Relaxed structures: Pt2AuSn4

In Pt2AuSn4, one Sn atom in 16 (6-fold site) was replaced by Al, Ga or In. All runs used one cell of 28 atoms, in which the atoms and the lattice relaxed.

Pt2AuSn4 (R-3m), relaxed in HSE06:
{"group": "R-3m", "cell": {"a": 4.386, "c": 27.597}, "sites": [["Au", "3a", 0, 0, 0], ["Pt", "6c", 0, 0, 0.0999], ["Sn", "6c", 0, 0, 0.2004], ["Sn", "6c", 0, 0, 0.3865]]}

Al substituting for Sn (6-fold site) in Pt2AuSn4 (R-3m), 1 in 16, relaxed in r2SCAN:
{"group": "R3m", "cell": {"a": 8.738, "c": 27.653}, "sites": [["Al", "3a", 0, 0, 0.1083], ["Au", "3a", 0, 0, 0.5003], ["Au", "9b", 0.1779, 0.3559, 0.8325], ["Pt", "3a", 0, 0, 0.4003], ["Pt", "3a", 0, 0, 0.6], ["Pt", "9b", 0.0008, 0.5004, 0.5997], ["Pt", "9b", 0.1699, 0.3398, 0.7344], ["Sn", "3a", 0, 0, 0.3], ["Sn", "3a", 0, 0, 0.7014], ["Sn", "3a", 0, 0, 0.8841], ["Sn", "9b", 0.0006, 0.5003, 0.701], ["Sn", "9b", 0.0012, 0.5006, 0.8859], ["Sn", "9b", 0.1668, 0.3336, 0.4484], ["Sn", "9b", 0.1669, 0.3339, 0.6334]]}

Al substituting for Sn (6-fold site) in Pt2AuSn4 (R-3m), 1 in 16, relaxed in PBEsol:
{"group": "R3m", "cell": {"a": 8.699, "c": 27.519}, "sites": [["Al", "3a", 0, 0, 0.8904], ["Au", "3a", 0, 0, 0.4997], ["Au", "9b", 0.0219, 0.5109, 0.5008], ["Pt", "3a", 0, 0, 0.4002], ["Pt", "3a", 0, 0, 0.5994], ["Pt", "9b", 0.0061, 0.503, 0.5987], ["Pt", "9b", 0.1672, 0.3344, 0.7341], ["Sn", "3a", 0, 0, 0.1169], ["Sn", "3a", 0, 0, 0.2986], ["Sn", "3a", 0, 0, 0.7001], ["Sn", "9b", 0.0006, 0.5003, 0.8843], ["Sn", "9b", 0.0007, 0.5004, 0.7], ["Sn", "9b", 0.1669, 0.3338, 0.6324], ["Sn", "9b", 0.167, 0.3339, 0.4479]]}

Al substituting for Sn (6-fold site) in Pt2AuSn4 (R-3m), 1 in 16, relaxed in HSE06:
{"group": "R3m", "cell": {"a": 8.72, "c": 27.597}, "sites": [["Al", "3a", 0, 0, 0.8926], ["Au", "3a", 0, 0, 0.4997], ["Au", "9b", 0.0209, 0.5104, 0.5007], ["Pt", "3a", 0, 0, 0.4002], ["Pt", "3a", 0, 0, 0.5995], ["Pt", "9b", 0.0058, 0.5029, 0.599], ["Pt", "9b", 0.1669, 0.3339, 0.7336], ["Sn", "3a", 0, 0, 0.1157], ["Sn", "3a", 0, 0, 0.299], ["Sn", "3a", 0, 0, 0.6997], ["Sn", "9b", 0.0006, 0.5003, 0.6999], ["Sn", "9b", 0.0008, 0.5004, 0.8854], ["Sn", "9b", 0.1669, 0.3339, 0.6324], ["Sn", "9b", 0.1673, 0.3345, 0.4468]]}

Ga substituting for Sn (6-fold site) in Pt2AuSn4 (R-3m), 1 in 16, relaxed in r2SCAN:
{"group": "R3m", "cell": {"a": 8.744, "c": 27.673}, "sites": [["Au", "3a", 0, 0, 0.4997], ["Au", "9b", 0.014, 0.507, 0.5006], ["Ga", "3a", 0, 0, 0.8903], ["Pt", "3a", 0, 0, 0.4], ["Pt", "3a", 0, 0, 0.5997], ["Pt", "9b", 0.0002, 0.5001, 0.4002], ["Pt", "9b", 0.0029, 0.5014, 0.5994], ["Sn", "3a", 0, 0, 0.1153], ["Sn", "3a", 0, 0, 0.2991], ["Sn", "3a", 0, 0, 0.6998], ["Sn", "9b", 0.0002, 0.5001, 0.885], ["Sn", "9b", 0.0005, 0.5003, 0.7002], ["Sn", "9b", 0.1672, 0.3344, 0.6323], ["Sn", "9b", 0.1674, 0.3348, 0.4477]]}

Ga substituting for Sn (6-fold site) in Pt2AuSn4 (R-3m), 1 in 16, relaxed in PBEsol:
{"group": "R3m", "cell": {"a": 8.706, "c": 27.531}, "sites": [["Au", "3a", 0, 0, 0.4997], ["Au", "9b", 0.0143, 0.5071, 0.5006], ["Ga", "3a", 0, 0, 0.8893], ["Pt", "3a", 0, 0, 0.4002], ["Pt", "3a", 0, 0, 0.5993], ["Pt", "9b", 0.0029, 0.5014, 0.599], ["Pt", "9b", 0.1667, 0.3333, 0.734], ["Sn", "3a", 0, 0, 0.1162], ["Sn", "3a", 0, 0, 0.299], ["Sn", "3a", 0, 0, 0.6999], ["Sn", "9b", 0.0004, 0.5002, 0.8844], ["Sn", "9b", 0.0007, 0.5003, 0.7002], ["Sn", "9b", 0.1671, 0.3343, 0.4481], ["Sn", "9b", 0.1672, 0.3343, 0.6323]]}

Ga substituting for Sn (6-fold site) in Pt2AuSn4 (R-3m), 1 in 16, relaxed in HSE06:
{"group": "R3m", "cell": {"a": 8.727, "c": 27.618}, "sites": [["Au", "3a", 0, 0, 0.5003], ["Au", "9b", 0.1731, 0.3461, 0.8328], ["Ga", "3a", 0, 0, 0.1088], ["Pt", "3a", 0, 0, 0.4005], ["Pt", "3a", 0, 0, 0.5998], ["Pt", "9b", 0.1669, 0.3337, 0.9331], ["Pt", "9b", 0.1678, 0.3356, 0.734], ["Sn", "3a", 0, 0, 0.3005], ["Sn", "3a", 0, 0, 0.7006], ["Sn", "3a", 0, 0, 0.885], ["Sn", "9b", 0.0009, 0.5005, 0.7009], ["Sn", "9b", 0.0014, 0.5007, 0.8863], ["Sn", "9b", 0.1669, 0.3339, 0.4479], ["Sn", "9b", 0.167, 0.334, 0.6332]]}

In substituting for Sn (6-fold site) in Pt2AuSn4 (R-3m), 1 in 16, relaxed in r2SCAN:
{"group": "R3m", "cell": {"a": 8.773, "c": 27.708}, "sites": [["Au", "3a", 0, 0, 0.4998], ["Au", "9b", 0.1669, 0.3338, 0.8332], ["In", "3a", 0, 0, 0.1152], ["Pt", "3a", 0, 0, 0.4001], ["Pt", "3a", 0, 0, 0.5992], ["Pt", "9b", 0.0022, 0.5011, 0.3999], ["Pt", "9b", 0.1669, 0.3337, 0.9335], ["Sn", "3a", 0, 0, 0.3002], ["Sn", "3a", 0, 0, 0.6995], ["Sn", "3a", 0, 0, 0.8857], ["Sn", "9b", 0.0001, 0.5, 0.2994], ["Sn", "9b", 0.0015, 0.5008, 0.7009], ["Sn", "9b", 0.0019, 0.5009, 0.8856], ["Sn", "9b", 0.1668, 0.3336, 0.4475]]}

In substituting for Sn (6-fold site) in Pt2AuSn4 (R-3m), 1 in 16, relaxed in PBEsol:
{"group": "R3m", "cell": {"a": 8.736, "c": 27.564}, "sites": [["Au", "3a", 0, 0, 0.5002], ["Au", "9b", 0.0002, 0.5001, 0.5001], ["In", "3a", 0, 0, 0.8845], ["Pt", "3a", 0, 0, 0.4011], ["Pt", "3a", 0, 0, 0.5996], ["Pt", "9b", 0.0003, 0.5002, 0.4002], ["Pt", "9b", 0.1677, 0.3354, 0.9331], ["Sn", "3a", 0, 0, 0.1149], ["Sn", "3a", 0, 0, 0.3003], ["Sn", "3a", 0, 0, 0.6999], ["Sn", "9b", 0.0001, 0.5001, 0.8852], ["Sn", "9b", 0.1667, 0.3334, 0.0339], ["Sn", "9b", 0.1674, 0.3348, 0.6324], ["Sn", "9b", 0.1675, 0.335, 0.4483]]}

In substituting for Sn (6-fold site) in Pt2AuSn4 (R-3m), 1 in 16, relaxed in HSE06:
{"group": "R3m", "cell": {"a": 8.755, "c": 27.655}, "sites": [["Au", "3a", 0, 0, 0.4998], ["Au", "9b", 0.0006, 0.5003, 0.4999], ["In", "3a", 0, 0, 0.1148], ["Pt", "3a", 0, 0, 0.4003], ["Pt", "3a", 0, 0, 0.599], ["Pt", "9b", 0.0025, 0.5013, 0.3999], ["Pt", "9b", 0.1669, 0.3338, 0.9334], ["Sn", "3a", 0, 0, 0.3004], ["Sn", "3a", 0, 0, 0.6992], ["Sn", "3a", 0, 0, 0.8861], ["Sn", "9b", 0.0001, 0.5, 0.2995], ["Sn", "9b", 0.0015, 0.5007, 0.7008], ["Sn", "9b", 0.0021, 0.501, 0.8862], ["Sn", "9b", 0.1668, 0.3337, 0.447]]}
